Relaxed structures: MoRuN2

Films of MoRuN2 with (11-20) faces were cut to different thicknesses. Each has the bulk's composition, and bare surfaces. Indices refer to the conventional cell of the ordered crystal (P63/mmc). The in-plane lattice was held at the bulk's, and all atoms relaxed.

MoRuN2 (P63/mmc), relaxed in PBEsol (VASP):
{"group": "P6_3/mmc", "cell": {"a": 2.848, "c": 11.076}, "sites": [["Mo", "2b", 0, 0, 0.25], ["N", "4f", "1/3", "2/3", 0.1311], ["Ru", "2a", 0, 0, 0]]}

The (11-20) surface of MoRuN2 (P63/mmc), 4.3 Å film, relaxed in PBEsol (VASP):
24
Lattice="11.0762 0 0 0 4.9331 0 0 0 15.8453" pbc="T T F"
N 6.876 0.969 6.556
N 9.739 0.969 6.556
Mo 8.307 2.38 6.608
Mo 2.769 2.553 6.608
N 1.338 3.965 6.556
N 4.2 3.965 6.556
Ru 0 2.467 6.712
Ru 5.538 2.467 6.712
Ru 0 0 7.923
Ru 5.538 0 7.923
Mo 8.307 0.123 7.923
N 1.57 1.504 7.923
N 3.968 1.504 7.923
N 7.108 3.429 7.923
N 9.506 3.429 7.923
Mo 2.769 4.81 7.923
Ru 0 2.467 9.134
Ru 5.538 2.467 9.134
Mo 8.307 2.38 9.238
Mo 2.769 2.553 9.238
N 6.876 0.969 9.29
N 9.739 0.969 9.29
N 1.338 3.965 9.29
N 4.2 3.965 9.29

The (11-20) surface of MoRuN2 (P63/mmc), 5.7 Å film, relaxed in PBEsol (VASP):
32
Lattice="11.0762 0 0 0 4.9331 0 0 0 17.268" pbc="T T F"
N 6.895 1.025 6.512
N 9.72 1.025 6.512
N 1.356 3.908 6.512
N 4.182 3.908 6.512
Mo 2.769 2.471 6.575
Mo 8.307 2.462 6.575
Ru 0 2.467 6.893
Ru 5.538 2.467 6.893
Ru 0 0 7.548
Ru 5.538 0 7.548
N 1.525 1.44 7.828
N 4.014 1.44 7.828
N 7.063 3.493 7.828
N 9.552 3.493 7.828
Mo 8.307 0.202 7.955
Mo 2.769 4.731 7.955
Mo 2.769 2.265 9.313
Mo 8.307 2.668 9.313
N 7.063 1.027 9.44
N 9.552 1.027 9.44
N 1.525 3.907 9.44
N 4.014 3.907 9.44
Ru 0 2.467 9.72
Ru 5.538 2.467 9.72
Ru 0 0 10.375
Ru 5.538 0 10.375
Mo 2.769 0.005 10.693
Mo 8.307 4.928 10.693
N 1.356 1.442 10.756
N 4.182 1.442 10.756
N 6.895 3.491 10.756
N 9.72 3.491 10.756

The (11-20) surface of MoRuN2 (P63/mmc), 7.1 Å film, relaxed in PBEsol (VASP):
40
Lattice="11.0762 0 0 0 4.9331 0 0 0 18.6907" pbc="T T F"
N 6.846 0.952 6.464
N 9.768 0.952 6.464
N 1.308 3.981 6.464
N 4.23 3.981 6.464
Mo 8.307 2.296 6.6
Mo 2.769 2.637 6.6
Ru 0 2.467 6.746
Ru 5.538 2.467 6.746
Ru 0 0 7.616
Ru 5.538 0 7.616
Mo 8.307 0.01 7.946
N 1.511 1.618 7.91
N 4.027 1.618 7.91
N 7.049 3.315 7.91
N 9.565 3.315 7.91
Mo 2.769 4.924 7.946
N 6.96 0.834 9.345
N 9.654 0.834 9.345
Mo 8.307 2.438 9.345
Ru 0 2.467 9.345
Mo 2.769 2.495 9.345
Ru 5.538 2.467 9.345
N 1.422 4.1 9.345
N 4.116 4.1 9.345
Mo 8.307 0.01 10.745
Mo 2.769 4.924 10.745
N 1.511 1.618 10.781
N 4.027 1.618 10.781
N 7.049 3.315 10.781
N 9.565 3.315 10.781
Ru 0 0 11.075
Ru 5.538 0 11.075
Ru 0 2.467 11.944
Ru 5.538 2.467 11.944
Mo 8.307 2.296 12.091
Mo 2.769 2.637 12.091
N 6.846 0.952 12.227
N 9.768 0.952 12.227
N 1.308 3.981 12.227
N 4.23 3.981 12.227
